Relaxed structures from a DFT study of Pd on Ga's site in GaAs (F-43m)

They can include metastable forms and reference structures, such as a clean host or a free molecule. Learned potentials proposed many of the starting structures, and made any amorphous part.

A periodic cell (As27Ga26Pd, charge -1), relaxed in r2SCAN:
54
Lattice="-8.502 0 8.502 0 8.502 8.502 -8.502 8.502 0" pbc="T T T"
Pd -8.491 8.498 0.008
Ga -11.253 8.512 2.763
As -4.252 4.244 4.25
As -7.071 7.085 4.24
As -9.892 9.926 4.233
Ga -2.856 2.8 5.655
Ga -0.018 5.644 5.658
Ga -11.345 5.692 5.663
Ga -5.666 5.677 5.674
Ga -8.492 8.498 5.657
As -7.088 4.251 7.088
As -9.919 7.1 7.089
As -4.224 7.088 7.075
As -12.786 9.92 7.112
As -7.072 9.919 7.077
As -9.935 12.709 7.067
Ga -8.502 5.673 8.502
Ga -11.357 8.498 8.513
Ga -5.649 8.497 8.49
Ga -8.502 11.324 8.501
Ga -11.317 14.159 8.492
Ga -5.688 14.158 8.505
Ga -14.197 11.353 8.561
As -9.915 4.252 9.917
As -12.783 7.088 9.927
As -7.083 7.099 9.917
As -15.608 9.909 9.928
As -9.931 9.919 9.927
As -4.22 9.919 9.893
As -7.072 12.714 9.934
As -12.751 12.776 9.93
As -9.818 15.511 9.851
Ga -11.343 5.677 11.325
Ga -5.655 5.697 11.343
Ga -8.513 8.498 11.347
Ga -14.191 8.569 11.327
Ga -5.651 11.304 11.345
Ga -16.947 11.366 11.327
Ga -8.489 14.147 11.343
Ga -11.35 11.347 11.352
As -9.933 7.083 12.761
As -12.749 9.916 12.757
As -7.111 9.926 12.771
As -15.566 12.777 12.753
As -9.933 12.773 12.758
As -12.75 15.635 12.756
Ga -5.751 8.511 14.239
Ga -11.31 8.569 14.183
Ga -14.151 11.348 14.159
Ga -8.561 11.356 14.186
As -9.889 9.898 15.592
As -12.747 12.773 15.582
As -15.689 15.508 15.65
Ga -11.304 11.346 16.945

A periodic cell (As27Ga26Pd, charge -1, atomic moments summing to 1.4 μB), relaxed in r2SCAN:
54
Lattice="-8.502 0 8.502 0 8.502 8.502 -8.502 8.502 0" pbc="T T T"
Ga -2.825 0.01 2.828
Ga -8.526 5.706 2.823
As -4.25 4.245 4.252
As -7.074 7.076 4.264
As -9.914 9.921 4.263
Ga -5.678 0.011 5.674
Ga -5.684 5.641 5.686
Ga -8.497 8.495 5.672
Ga -11.326 11.35 5.679
As -7.094 4.196 7.09
As -9.911 7.071 7.093
As -4.26 7.079 7.075
As -12.744 9.92 7.09
As -7.086 9.926 7.089
As -9.914 12.781 7.088
Pd -8.501 0.133 8.505
Ga -8.502 5.629 8.501
Ga -14.185 5.707 8.481
Ga -2.815 5.711 8.52
Ga -11.332 8.495 8.507
Ga -5.671 8.495 8.498
Ga -14.175 11.3 8.543
Ga -8.5 11.358 8.504
As -9.911 4.196 9.911
As -12.741 7.076 9.93
As -7.093 7.072 9.911
As -9.915 9.927 9.917
As -4.256 9.92 9.913
As -12.747 12.762 9.917
As -7.087 12.783 9.919
As -9.883 15.64 9.896
As -15.526 9.85 9.984
Ga -11.318 5.64 11.319
Ga -8.506 8.496 11.332
Ga -16.961 11.3 11.335
Ga -11.339 11.345 11.339
Ga -5.678 11.347 11.323
Ga -14.171 14.165 11.335
Ga -14.13 8.505 11.377
As -9.928 7.078 12.743
As -7.09 9.922 12.744
As -9.919 12.762 12.747
As -12.751 9.931 12.755
As -15.587 12.762 12.76
As -12.753 15.587 12.753
Ga -11.368 8.513 14.136
Ga -8.481 5.711 14.185
Ga -14.166 11.345 14.168
Ga -8.555 11.302 14.167
Ga -11.337 14.164 14.169
As -9.974 9.862 15.526
As -12.758 12.763 15.589
As -15.613 15.642 15.62
Ga -11.334 11.3 16.952

A periodic cell (As27Ga26Pd, charge +1), relaxed in r2SCAN:
54
Lattice="-8.502 0 8.502 0 8.502 8.502 -8.502 8.502 0" pbc="T T T"
Ga -2.861 0.075 2.838
Ga -2.82 5.594 2.808
Ga -8.501 5.721 2.821
Ga -8.489 11.282 2.84
Ga -5.578 8.438 2.926
As -4.258 4.22 4.244
As -7.074 7.057 4.288
As -9.916 9.905 4.281
Ga -5.667 0.076 5.641
Ga -2.922 8.458 5.582
Ga -2.829 2.853 5.674
Ga -5.696 5.593 5.681
Ga -8.5 8.481 5.687
Ga -5.686 11.341 5.671
As -7.115 4.161 7.093
As -9.914 7.052 7.091
As -4.303 7.063 7.054
As -12.726 9.904 7.089
As -7.102 9.925 7.083
As -9.922 12.78 7.081
Pd -8.502 0.175 8.503
Ga -8.512 5.613 8.494
Ga -14.187 5.722 8.511
Ga -2.834 5.727 8.468
Ga -11.319 8.481 8.504
Ga -5.703 8.484 8.481
Ga -14.174 11.279 8.51
Ga -2.854 11.285 8.468
Ga -8.513 11.357 8.492
As -9.908 4.161 9.894
As -12.715 7.058 9.932
As -7.112 7.059 9.894
As -9.922 9.926 9.903
As -4.298 9.911 9.896
As -12.755 12.757 9.914
As -7.104 12.782 9.904
As -9.896 15.673 9.887
As -15.491 9.752 10.026
Ga -5.687 5.672 11.317
Ga -8.524 8.484 11.302
Ga -11.337 11.342 11.316
Ga -5.694 11.36 11.31
As -9.95 7.064 12.704
As -7.109 9.912 12.706
As -9.936 12.761 12.73
As -12.765 15.572 12.742
As -12.757 9.949 12.75
As -15.589 12.758 12.757
Ga -8.545 11.288 14.144
Ga -8.53 5.726 14.166
Ga -11.343 14.171 14.166
As -10.016 9.774 15.483
As -12.772 12.759 15.575
As -15.622 15.672 15.609

A periodic cell (As27Ga26Pd, charge -3), relaxed in r2SCAN:
54
Lattice="-8.502 0 8.502 0 8.502 8.502 -8.502 8.502 0" pbc="T T T"
As -4.246 4.279 4.241
As -7.087 7.099 4.215
As -9.923 9.934 4.228
Ga -8.499 8.513 5.641
Ga -2.814 2.861 5.672
Ga -5.678 5.701 5.671
As -7.074 4.231 7.075
As -9.913 7.085 7.076
As -4.219 7.096 7.085
As -12.758 9.934 7.067
As -7.077 9.934 7.075
As -9.906 12.809 7.082
Pd -8.489 0.012 8.491
Ga -8.494 5.647 8.493
Ga -11.346 8.513 8.492
Ga -5.645 8.513 8.495
Ga -8.495 11.374 8.493
Ga -14.185 11.31 8.561
Ga -11.298 14.216 8.576
As -9.915 4.233 9.914
As -12.773 7.099 9.903
As -7.076 7.085 9.914
As -15.618 9.892 9.869
As -9.91 9.932 9.914
As -4.231 9.932 9.922
As -12.748 12.753 9.904
As -7.085 12.811 9.904
As -9.889 15.654 9.89
Ga -11.318 5.702 11.313
Ga -8.492 8.511 11.348
Ga -14.201 8.587 11.289
Ga -16.93 11.307 11.3
Ga -5.679 11.362 11.312
Ga -14.158 14.146 11.33
Ga -8.58 14.217 11.295
Ga -11.321 16.946 11.318
Ga -11.347 11.348 11.354
As -12.743 9.898 12.747
As -15.588 12.753 12.737
As -12.742 15.565 12.744
As -9.904 7.097 12.773
As -7.065 9.931 12.761
As -9.895 12.748 12.755
Ga -14.139 11.35 14.14
Ga -11.291 8.585 14.202
Ga -8.563 11.3 14.192
Ga -11.328 14.141 14.158
Ga -16.913 14.216 14.192
Ga -14.164 16.946 14.166
As -9.868 9.884 15.626
As -12.737 12.751 15.591
As -15.596 15.654 15.595
Ga -11.303 11.305 16.928
Ga -14.195 14.217 16.911

A periodic cell (As27Ga26Pd, charge -2, atomic moments summing to 0.7 μB), relaxed in r2SCAN:
54
Lattice="-8.502 0 8.502 0 8.502 8.502 -8.502 8.502 0" pbc="T T T"
As -4.254 4.257 4.247
As -7.087 7.091 4.227
As -9.91 9.93 4.23
Ga -8.499 8.505 5.65
Ga -2.844 2.823 5.663
Ga -5.678 5.687 5.671
As -7.087 4.244 7.081
As -9.919 7.094 7.085
As -4.227 7.088 7.08
As -12.782 9.926 7.093
As -7.078 9.922 7.08
As -9.929 12.751 7.075
Pd -8.506 0.03 8.498
Ga -8.504 5.66 8.5
Ga -11.357 8.505 8.503
Ga -5.649 8.503 8.495
Ga -8.504 11.344 8.498
Ga -11.317 14.178 8.533
Ga -14.196 11.337 8.563
As -9.923 4.245 9.918
As -12.784 7.094 9.915
As -7.085 7.094 9.917
As -15.609 9.912 9.909
As -9.927 9.923 9.922
As -4.228 9.928 9.907
As -12.756 12.766 9.922
As -7.083 12.755 9.921
As -9.863 15.574 9.866
Ga -11.338 5.688 11.321
Ga -14.2 8.575 11.311
Ga -16.944 11.342 11.317
Ga -5.669 11.328 11.331
Ga -14.164 14.177 11.341
Ga -8.538 14.178 11.317
Ga -11.288 16.981 11.288
Ga -8.509 8.503 11.35
Ga -11.353 11.346 11.353
As -9.925 7.087 12.77
As -12.754 9.91 12.752
As -7.098 9.93 12.768
As -15.581 12.767 12.75
As -9.924 12.767 12.754
As -12.753 15.611 12.751
Ga -11.314 8.57 14.187
Ga -14.152 11.347 14.153
Ga -8.569 11.337 14.185
Ga -16.977 14.174 14.181
Ga -11.344 14.175 14.162
Ga -14.224 16.98 14.21
As -9.904 9.908 15.592
As -12.75 12.767 15.584
As -15.65 15.574 15.631
Ga -11.313 11.333 16.936
Ga -14.196 14.181 16.964

A periodic cell (As27Ga26Pd, atomic moments summing to 0.7 μB), relaxed in r2SCAN:
54
Lattice="-8.502 0 8.502 0 8.502 8.502 -8.502 8.502 0" pbc="T T T"
Ga -5.687 5.687 0.002
Ga -2.817 0.047 2.801
Ga -2.83 5.624 2.813
Ga -8.503 5.683 2.826
Ga -5.634 8.496 2.874
As -4.26 4.223 4.243
As -7.075 7.064 4.261
As -9.906 9.912 4.255
Ga -5.707 0.046 5.681
Ga -2.843 2.825 5.664
Ga -5.688 5.624 5.675
Ga -8.498 8.483 5.669
As -7.107 4.191 7.085
As -9.918 7.069 7.088
As -4.272 7.071 7.059
As -12.755 9.909 7.099
As -7.092 9.92 7.077
As -9.931 12.747 7.072
Pd -8.506 0.079 8.499
Ga -8.512 5.627 8.493
Ga -2.831 5.691 8.477
Ga -11.339 8.483 8.507
Ga -5.684 8.484 8.482
Ga -14.186 11.309 8.531
Ga -8.512 11.34 8.493
As -9.917 4.191 9.901
As -12.749 7.066 9.93
As -7.106 7.07 9.899
As -9.93 9.92 9.911
As -4.266 9.913 9.887
As -7.093 12.749 9.914
As -12.757 12.762 9.917
As -9.872 15.591 9.874
As -15.545 9.825 9.975
Ga -5.678 5.679 11.325
Ga -8.524 8.485 11.319
Ga -16.972 11.314 11.33
Ga -11.348 11.34 11.329
Ga -5.682 11.328 11.321
As -9.946 7.069 12.729
As -12.759 9.929 12.748
As -7.118 9.916 12.734
As -9.94 12.765 12.737
As -12.763 15.599 12.744
As -15.585 12.763 12.752
Ga -11.378 8.508 14.125
Ga -8.525 5.687 14.164
Ga -14.175 11.34 14.161
Ga -8.566 11.316 14.156
Ga -11.348 14.179 14.161
As -9.968 9.838 15.525
As -12.768 12.765 15.572
As -15.644 15.591 15.625
Ga -11.341 11.31 16.945

A periodic cell (As27Ga26Pd, atomic moments summing to 2 μB), relaxed in r2SCAN:
54
Lattice="-8.502 0 8.502 0 8.502 8.502 -8.502 8.502 0" pbc="T T T"
Ga -0.023 2.822 2.819
As -4.261 4.257 4.241
As -7.097 7.085 4.239
As -9.934 9.913 4.25
Ga -2.844 2.844 5.658
Ga -5.678 5.675 5.655
Ga -8.512 8.496 5.66
Ga -5.675 11.325 5.658
As -7.091 4.252 7.075
As -9.927 7.079 7.079
As -4.261 7.085 7.077
As -12.754 9.913 7.071
As -7.097 9.915 7.079
As -9.928 12.754 7.077
Ga -5.683 2.823 8.478
Ga -8.511 5.662 8.494
Ga -2.854 5.662 8.491
Ga -11.345 8.496 8.493
Ga -5.68 8.497 8.493
Ga -8.513 11.336 8.492
Ga -2.833 11.32 8.509
Ga -5.668 14.161 8.491
Pd -8.503 16.945 8.5
As -9.929 4.252 9.914
As -12.764 7.085 9.908
As -7.095 7.079 9.91
As -15.612 9.908 9.894
As -9.926 9.915 9.908
As -4.269 9.913 9.918
As -12.771 12.731 9.915
As -7.098 12.755 9.908
As -9.955 15.563 9.936
Ga -11.349 5.675 11.328
Ga -5.686 5.653 11.319
Ga -14.186 8.513 11.321
Ga -8.512 8.497 11.325
Ga -2.856 8.506 11.339
Ga -11.346 11.324 11.332
Ga -5.681 11.347 11.325
Ga -8.517 14.161 11.337
As -9.927 7.085 12.746
As -12.759 9.913 12.748
As -7.089 9.912 12.738
As -15.593 12.731 12.735
As -12.761 15.555 12.746
As -9.929 12.727 12.759
Ga -5.666 8.506 14.149
Ga -8.512 5.662 14.151
Ga -11.335 8.513 14.173
Ga -8.5 11.32 14.173
Ga -11.337 14.152 14.171
As -9.901 9.897 15.607
As -12.748 12.727 15.578
As -15.57 15.562 15.552

A periodic cell (As64Ga63Pd, charge -1), relaxed in r2SCAN:
128
Lattice="-11.336 0 11.336 0 11.336 11.336 -11.336 11.336 0" pbc="T T T"
Ga -14.067 11.34 2.746
As -4.247 4.247 4.244
As -7.087 7.081 4.25
As -9.906 9.921 4.239
As -12.723 12.766 4.228
Ga -2.829 2.818 5.649
Ga -11.327 11.333 5.649
Ga -5.67 0.004 5.665
Ga -5.67 5.662 5.665
Ga -14.168 8.513 5.66
Ga -8.504 8.51 5.665
As -7.093 4.247 7.087
As -9.918 7.086 7.082
As -4.254 7.081 7.08
As -12.752 9.929 7.08
As -7.073 9.921 7.079
As -15.594 12.752 7.085
As -9.914 12.755 7.076
As -12.754 15.576 7.069
Ga -5.7 2.814 8.513
Ga -2.852 5.637 8.488
Ga -14.18 5.69 8.493
Ga -8.512 5.665 8.512
Ga -17.02 8.516 8.506
Ga -11.337 8.507 8.496
Ga -5.653 8.515 8.508
Ga -0.02 8.467 8.481
Ga -14.174 11.335 8.501
Ga -8.493 11.339 8.493
Ga -11.332 14.169 8.494
As -9.93 4.246 9.92
As -12.754 7.098 9.919
As -7.08 7.09 9.916
As -15.598 9.93 9.922
As -9.917 9.925 9.914
As -4.216 9.929 9.907
As -12.756 12.756 9.916
As -7.073 12.754 9.912
As -15.608 15.573 9.919
As -9.915 15.587 9.913
As -12.77 18.381 9.895
As -18.466 12.755 9.95
Ga -11.337 5.669 11.334
Ga -5.667 5.675 11.34
Ga -14.178 8.508 11.334
Ga -8.497 8.508 11.334
Pd -22.659 11.347 11.338
Ga -17.032 11.332 11.345
Ga -11.338 11.337 11.334
Ga -5.643 11.332 11.322
Ga -14.18 14.167 11.339
Ga -8.495 14.167 11.328
Ga -11.338 17.001 11.333
Ga -14.135 19.835 11.325
Ga -8.537 19.833 11.337
Ga -19.88 14.178 11.397
As -12.746 4.247 12.748
As -9.92 7.098 12.75
As -7.077 9.929 12.746
As -4.211 12.756 12.718
As -7.068 15.574 12.748
As -15.582 18.431 12.746
As -12.626 21.185 12.685
As -15.596 7.09 12.751
As -18.46 9.93 12.758
As -12.759 9.925 12.753
As -21.287 12.758 12.78
As -15.601 12.754 12.755
As -9.92 12.756 12.751
As -18.42 15.609 12.759
As -12.76 15.587 12.754
As -9.905 18.384 12.769
Ga -14.165 5.666 14.155
Ga -8.493 5.693 14.177
Ga -17.024 8.515 14.157
Ga -11.338 8.507 14.171
Ga -5.653 8.518 14.161
Ga -14.182 11.339 14.175
Ga -8.501 11.335 14.166
Ga -19.861 11.403 14.166
Ga -22.615 14.208 14.173
Ga -17.015 14.181 14.177
Ga -11.343 14.169 14.174
Ga -5.641 14.151 14.153
Ga -14.174 17.013 14.171
Ga -8.489 16.975 14.177
Ga -11.32 19.807 14.181
As -15.547 21.278 15.55
As -12.757 7.087 15.584
As -15.603 9.921 15.587
As -9.923 9.929 15.588
As -18.41 12.76 15.599
As -12.76 12.755 15.592
As -7.082 12.752 15.582
As -21.24 15.626 15.605
As -15.591 15.598 15.585
As -9.922 15.578 15.598
As -12.757 18.417 15.597
As -18.41 18.451 15.588
Ga -11.335 5.675 17.003
Ga -14.174 8.51 17.001
Ga -8.506 8.514 17.008
Ga -11.348 11.332 17.018
Ga -17.004 11.36 17.003
Ga -19.828 14.182 16.998
Ga -14.18 14.182 17.007
Ga -8.511 14.155 17.017
Ga -17.005 17.019 17.002
Ga -11.342 17.01 17.001
As -12.77 9.92 18.428
As -15.596 12.759 18.408
As -9.952 12.765 18.439
As -18.417 15.598 18.421
As -12.768 15.622 18.402
As -21.252 18.416 18.405
As -15.597 18.449 18.417
As -18.462 21.277 18.454
Ga -14.147 11.404 19.84
Ga -16.993 14.181 19.828
Ga -11.399 14.2 19.837
Ga -19.835 17.012 19.833
Ga -8.607 11.339 19.92
As -12.719 12.748 21.237
As -15.588 15.608 21.247
As -18.426 18.429 21.257
As -21.383 21.177 21.312
Ga -14.13 14.175 22.607
Ga -17.006 17.009 22.661

A periodic cell (As64Ga63Pd, charge +1), relaxed in r2SCAN:
128
Lattice="-11.336 0 11.336 0 11.336 11.336 -11.336 11.336 0" pbc="T T T"
Ga -2.834 0.058 2.833
Ga -2.819 5.627 2.819
Ga -8.507 5.684 2.83
Ga -5.646 8.476 2.84
Ga -11.317 8.566 2.82
Ga -11.314 14.123 2.834
Ga -8.403 11.318 2.937
As -4.249 4.238 4.249
As -7.081 7.076 4.256
As -9.894 9.915 4.286
As -12.743 12.752 4.278
Ga -2.839 8.477 5.646
Ga -5.67 0.041 5.666
Ga -11.338 5.678 5.66
Ga -5.669 5.656 5.668
Ga -0.003 5.677 5.674
Ga -14.166 8.518 5.672
Ga -8.496 8.475 5.692
Ga -11.323 11.329 5.691
Ga -5.668 11.318 5.669
Ga -14.167 14.183 5.681
Ga -8.494 14.176 5.684
As -7.088 4.238 7.087
As -9.921 7.061 7.102
As -4.256 7.076 7.08
As -12.747 9.913 7.098
As -7.09 9.911 7.091
As -15.576 12.753 7.097
As -9.914 12.763 7.095
As -12.749 15.597 7.094
Ga -2.929 11.331 8.405
Ga -8.506 0.058 8.499
Ga -5.657 2.846 8.505
Ga -8.518 5.627 8.516
Ga -2.831 5.684 8.504
Ga -17.002 8.518 8.507
Ga -11.334 8.489 8.511
Ga -5.689 8.477 8.497
Ga -14.16 11.335 8.513
Ga -8.506 11.333 8.506
Ga -11.333 14.181 8.509
Ga -5.682 14.177 8.494
As -9.939 4.191 9.935
As -12.75 7.068 9.922
As -7.103 7.062 9.92
As -15.575 9.914 9.926
As -9.923 9.915 9.921
As -4.281 9.922 9.893
As -18.398 12.75 9.93
As -12.75 12.762 9.923
As -7.095 12.763 9.914
As -15.579 15.597 9.922
As -9.919 15.61 9.917
As -12.751 18.447 9.919
Pd -11.335 0.18 11.337
Ga -11.337 5.643 11.335
Ga -17.011 5.678 11.337
Ga -5.663 5.676 11.331
Ga -14.161 8.489 11.338
Ga -8.513 8.49 11.333
Ga -2.812 8.572 11.31
Ga -16.983 11.329 11.349
Ga -11.337 11.337 11.335
Ga -5.69 11.332 11.323
Ga -2.831 14.124 11.309
Ga -14.164 14.181 11.339
Ga -8.51 14.182 11.331
Ga -11.336 17.028 11.336
Ga -19.859 8.568 11.358
Ga -19.846 14.118 11.356
As -12.735 4.191 12.735
As -9.924 7.068 12.748
As -12.751 9.914 12.749
As -7.099 9.916 12.744
As -9.925 12.764 12.747
As -4.275 12.753 12.74
As -7.094 15.599 12.747
As -15.573 18.459 12.745
As -12.705 21.349 12.717
As -15.57 7.062 12.752
As -18.389 9.917 12.779
As -15.578 12.762 12.757
As -18.422 15.576 12.764
As -12.756 15.61 12.752
As -9.921 18.447 12.753
As -21.167 12.617 12.851
Ga -8.501 5.668 14.171
Ga -11.339 8.49 14.159
Ga -5.674 8.519 14.162
Ga -14.167 11.333 14.166
Ga -8.515 11.336 14.156
Ga -16.989 14.175 14.177
Ga -11.341 14.183 14.161
Ga -5.681 14.184 14.164
Ga -14.164 17.036 14.162
As -12.751 7.062 15.569
As -15.582 9.911 15.582
As -9.927 9.916 15.572
As -18.371 12.773 15.637
As -12.759 12.764 15.576
As -7.099 12.755 15.572
As -21.244 15.579 15.59
As -15.582 15.617 15.581
As -9.925 15.6 15.577
As -18.424 18.433 15.584
As -12.75 18.456 15.573
As -15.584 21.262 15.581
Ga -8.51 8.519 16.997
Ga -11.349 11.332 16.981
Ga -14.179 14.178 16.988
Ga -8.508 14.185 16.989
Ga -17.006 17.023 17.002
As -12.78 9.921 18.388
As -15.637 12.774 18.371
As -9.932 12.755 18.394
As -18.426 15.617 18.427
As -12.765 15.584 18.413
As -15.588 18.432 18.421
As -21.261 18.457 18.434
As -18.427 21.262 18.424
Ga -11.366 14.129 19.833
Ga -19.845 17.036 19.845
Ga -14.174 17.004 19.834
Ga -11.36 8.57 19.853
As -12.838 12.631 21.16
As -15.59 15.581 21.245
As -18.436 18.458 21.261
As -21.298 21.35 21.297

A periodic cell (As64Ga63Pd, charge -2, atomic moments summing to 0.7 μB), relaxed in r2SCAN:
128
Lattice="-11.336 0 11.336 0 11.336 11.336 -11.336 11.336 0" pbc="T T T"
As -4.248 4.251 4.247
As -7.088 7.088 4.248
As -9.919 9.923 4.224
As -12.738 12.759 4.223
Ga -11.333 11.335 5.642
Ga -5.67 5.669 5.667
Ga -8.515 8.518 5.657
Ga -14.159 14.156 5.651
As -7.09 4.251 7.088
As -9.919 7.084 7.08
As -4.25 7.087 7.086
As -12.752 9.925 7.079
As -7.077 9.921 7.077
As -15.592 12.755 7.083
As -9.919 12.753 7.077
As -12.753 15.587 7.074
Ga -8.517 5.66 8.516
Ga -11.339 8.501 8.496
Ga -5.656 8.518 8.514
Ga -14.175 11.334 8.499
Ga -8.494 11.34 8.495
Ga -17.025 14.154 8.516
Ga -11.332 14.174 8.495
Ga -14.169 16.998 8.505
As -9.924 4.233 9.923
As -12.751 7.087 9.922
As -7.081 7.085 9.918
As -15.595 9.925 9.921
As -9.917 9.921 9.917
As -4.221 9.923 9.918
As -18.455 12.756 9.934
As -12.755 12.756 9.918
As -7.076 12.752 9.92
As -15.6 15.586 9.919
As -9.918 15.592 9.918
As -12.761 18.419 9.911
Pd -11.335 0.037 11.335
Ga -11.337 5.651 11.336
Ga -14.177 8.501 11.333
Ga -8.497 8.501 11.339
Ga -17.034 11.335 11.34
Ga -11.337 11.336 11.336
Ga -5.64 11.334 11.332
Ga -14.178 14.173 11.341
Ga -8.495 14.173 11.331
Ga -11.337 17.019 11.336
Ga -19.863 14.165 11.402
Ga -17.003 17.009 11.35
Ga -14.146 19.845 11.368
As -12.749 4.233 12.75
As -4.219 12.756 12.738
As -12.685 21.239 12.692
As -15.594 7.085 12.753
As -9.921 7.087 12.751
As -18.454 9.925 12.753
As -12.756 9.921 12.756
As -7.078 9.925 12.751
As -21.267 12.75 12.753
As -15.597 12.752 12.753
As -9.918 12.756 12.754
As -18.413 15.605 12.757
As -12.755 15.592 12.754
As -7.074 15.587 12.752
As -15.593 18.421 12.753
As -9.914 18.422 12.759
Ga -14.105 22.639 14.109
Ga -14.158 5.66 14.155
Ga -17.02 8.519 14.156
Ga -11.334 8.501 14.175
Ga -14.179 11.34 14.177
Ga -8.499 11.334 14.172
Ga -19.86 11.402 14.153
Ga -22.608 14.171 14.154
Ga -17.014 14.177 14.178
Ga -11.342 14.173 14.177
Ga -5.649 14.155 14.155
Ga -19.831 17.01 14.177
Ga -14.176 17.012 14.177
Ga -8.506 17 14.165
Ga -16.995 19.84 14.172
Ga -11.368 19.843 14.151
As -12.755 7.084 15.591
As -15.597 9.921 15.593
As -9.921 9.925 15.593
As -18.413 12.754 15.596
As -12.754 12.752 15.595
As -7.082 12.755 15.589
As -21.25 15.608 15.599
As -15.587 15.588 15.587
As -9.921 15.588 15.597
As -18.417 18.433 15.59
As -12.754 18.42 15.594
As -15.572 21.269 15.572
Ga -14.161 8.518 17.014
Ga -11.341 11.334 17.03
Ga -17.005 11.362 17.004
Ga -19.83 14.177 16.996
Ga -14.177 14.176 17.013
Ga -8.516 14.156 17.02
Ga -22.659 17.009 17.005
Ga -17.004 17.007 17.005
Ga -11.353 17.009 17.002
Ga -19.836 19.839 17.011
Ga -14.173 19.839 16.996
Ga -17.005 22.665 17.004
As -12.756 9.921 18.447
As -15.595 12.753 18.413
As -9.934 12.758 18.448
As -18.42 15.588 18.422
As -12.757 15.606 18.411
As -21.255 18.419 18.412
As -15.589 18.432 18.42
As -18.437 21.269 18.435
Ga -16.994 14.176 19.831
Ga -19.832 17.012 19.832
Ga -14.176 17.008 19.832
Ga -17.013 19.839 19.836
Ga -14.15 11.4 19.855
Ga -11.401 14.168 19.856
Ga -22.643 19.839 19.854
Ga -19.904 22.638 19.898
As -12.742 12.747 21.257
As -15.594 15.604 21.252
As -18.416 18.421 21.255
As -21.326 21.236 21.312
Ga -14.145 14.163 22.607
Ga -19.865 19.846 22.637
Ga -17.006 17.008 22.655

A periodic cell (As64Ga63Pd, atomic moments summing to 0.7 μB), relaxed in r2SCAN:
128
Lattice="-11.336 0 11.336 0 11.336 11.336 -11.336 11.336 0" pbc="T T T"
Ga -8.521 8.525 0.017
Ga -2.786 0.033 2.792
Ga -8.497 5.658 2.838
Ga -11.317 8.516 2.834
Ga -5.661 8.49 2.835
As -4.247 4.24 4.247
As -7.081 7.075 4.254
As -9.897 9.915 4.265
As -12.731 12.755 4.255
Ga -5.669 0.021 5.667
Ga -5.668 5.657 5.668
Ga -14.165 8.514 5.667
Ga -8.498 8.489 5.681
Ga -2.835 8.49 5.658
Ga -11.322 11.328 5.671
Ga -5.668 11.335 5.668
Ga -14.165 14.167 5.667
As -7.089 4.24 7.088
As -9.919 7.07 7.093
As -4.253 7.076 7.082
As -12.747 9.919 7.089
As -7.08 9.913 7.086
As -15.583 12.749 7.092
As -9.914 12.757 7.088
As -12.749 15.585 7.082
Ga -8.552 0.032 8.543
Ga -8.516 5.642 8.516
Ga -14.175 5.677 8.497
Ga -2.839 5.659 8.498
Ga -17.008 8.515 8.508
Ga -11.334 8.495 8.505
Ga -5.672 8.492 8.503
Ga -0.018 8.523 8.508
Ga -14.165 11.332 8.509
Ga -8.498 11.333 8.5
Ga -17.011 14.165 8.509
Ga -11.331 14.173 8.503
As -9.935 4.212 9.928
As -12.75 7.08 9.922
As -7.092 7.072 9.92
As -15.585 9.919 9.926
As -9.919 9.917 9.919
As -4.252 9.922 9.9
As -18.426 12.75 9.94
As -12.751 12.757 9.921
As -7.085 12.757 9.914
As -15.592 15.583 9.922
As -9.915 15.597 9.916
As -12.758 18.412 9.909
Pd -11.34 0.092 11.334
Ga -11.336 5.65 11.335
Ga -5.665 5.672 11.337
Ga -14.168 8.495 11.338
Ga -8.505 8.496 11.334
Ga -2.808 8.532 11.316
Ga -11.336 11.335 11.336
Ga -5.667 11.33 11.323
Ga -14.169 14.173 11.34
Ga -8.502 14.173 11.332
Ga -11.334 17.012 11.337
Ga -17.005 11.328 11.35
Ga -19.859 14.143 11.374
As -12.74 4.212 12.74
As -9.922 7.08 12.748
As -7.087 9.921 12.745
As -4.243 12.754 12.729
As -7.079 15.584 12.749
As -15.578 18.442 12.747
As -12.673 21.261 12.706
As -15.58 7.071 12.752
As -18.417 9.918 12.773
As -12.753 9.917 12.752
As -21.213 12.676 12.815
As -15.586 12.756 12.757
As -9.921 12.758 12.75
As -18.421 15.589 12.762
As -12.756 15.597 12.755
As -9.911 18.413 12.764
Ga -14.156 5.642 14.155
Ga -8.498 5.677 14.173
Ga -11.337 8.495 14.166
Ga -5.665 8.516 14.162
Ga -14.173 11.333 14.172
Ga -8.508 11.333 14.162
Ga -19.79 11.354 14.225
Ga -22.631 14.153 14.165
Ga -17 14.175 14.178
Ga -11.341 14.174 14.169
Ga -5.661 14.165 14.161
Ga -14.169 17.022 14.168
As -12.752 7.071 15.578
As -15.589 9.913 15.588
As -9.926 9.92 15.582
As -18.388 12.765 15.62
As -12.758 12.757 15.584
As -7.09 12.75 15.579
As -21.243 15.595 15.595
As -15.586 15.606 15.583
As -9.922 15.586 15.59
As -18.418 18.438 15.586
As -12.751 18.435 15.586
As -15.566 21.267 15.566
Ga -11.334 5.673 17.007
Ga -8.508 8.514 17.003
Ga -11.349 11.33 17
Ga -19.828 14.176 17.01
Ga -14.18 14.177 16.997
Ga -8.508 14.167 17.005
Ga -17.005 17.019 17.003
Ga -11.34 17.009 17
As -12.773 9.919 18.41
As -15.62 12.765 18.386
As -9.943 12.758 18.419
As -18.422 15.606 18.424
As -12.767 15.601 18.408
As -21.257 18.437 18.423
As -15.591 18.438 18.42
As -18.443 21.267 18.441
Ga -14.215 11.363 19.784
Ga -17.007 14.176 19.829
Ga -11.388 14.159 19.836
Ga -19.839 17.022 19.839
As -12.797 12.692 21.191
As -15.592 15.595 21.244
As -18.427 18.44 21.259
As -21.324 21.261 21.315
Ga -14.154 14.149 22.621
Ga -17.008 17.009 22.667
